Monoclinic BiSbSeTe2 from first principles

The starting structure is that of Sb2Te3 (R-3m), with 1/3 of the Te replaced by Se and 1/2 of the Sb replaced by Bi in one ordered arrangement.

Our DFT code relaxed the cell in PBE+D3(BJ), with our DFT code's soft PAW datasets, plane waves to 420 eV, Gaussian smearing of 0.02 eV. That geometry also served for the hybrid HSE06+D3(BJ) (VASP). A copy was also relaxed with the machine-learned potential SevenNet-0+D3(BJ).

Computing times, on virtual CPUs of a shared Intel Xeon (Granite Rapids) server
Method | k-points | One run
PBE+D3(BJ) (our DFT code) | 4×6×3 | 3 min on 1 CPU
r2SCAN+D4 (VASP) | 4×6×3 | not given
HSE06+D3(BJ) (VASP) | 2×4×2 | not given
SevenNet-0+D3(BJ) | n/a | under 1 s on 1 CPU
One run is the wall time to compute the 10-atom cell from scratch, at fixed geometry with those k-points, plus any analysis of its bands, orbitals and charges, which differs between methods.

Spin-orbit coupling is left out of the properties listed below, though the crystal holds Bi and Te.

data_BiSbSeTe2
_symmetry_space_group_name_H-M 'P21/m'
_symmetry_Int_Tables_number 11
_cell_length_a 7.388
_cell_length_b 4.261
_cell_length_c 10.143
_cell_angle_alpha 90
_cell_angle_beta 104.11
_cell_angle_gamma 90
loop_
_atom_site_label
_atom_site_fract_x
_atom_site_fract_y
_atom_site_fract_z
Se1 0.4743 0.25 0.6385
Sb1 0.1667 0.75 0.2107
Te1 0.0567 0.25 0.3801
Te2 0.2437 0.25 0.9954
Bi1 0.6427 0.25 0.203

Bi has 2 Se at 2.92 and 4 Te at 3.15 to 3.18 Å; Sb has 1 Se at 2.72 and 5 Te at 2.97 to 3.24 Å.

Property | PBE+D3(BJ) | HSE06+D3(BJ) | SevenNet-0+D3(BJ)
Band gap (eV) | 0.15 | 0.41 | n/a
Formation energy (eV/atom) | −0.219 | n/a | −0.246
Volume per atom (Å³) | 30.97 | n/a | 30.87
Bulk modulus (GPa) | 36 | n/a | 39
Shear modulus (GPa) | 22 | n/a | 11
Highest TO phonon at Γ (cm⁻¹) | 170 | n/a | 169

At 0 K, PBE+D3(BJ) finds no imaginary vibration at the zone centre.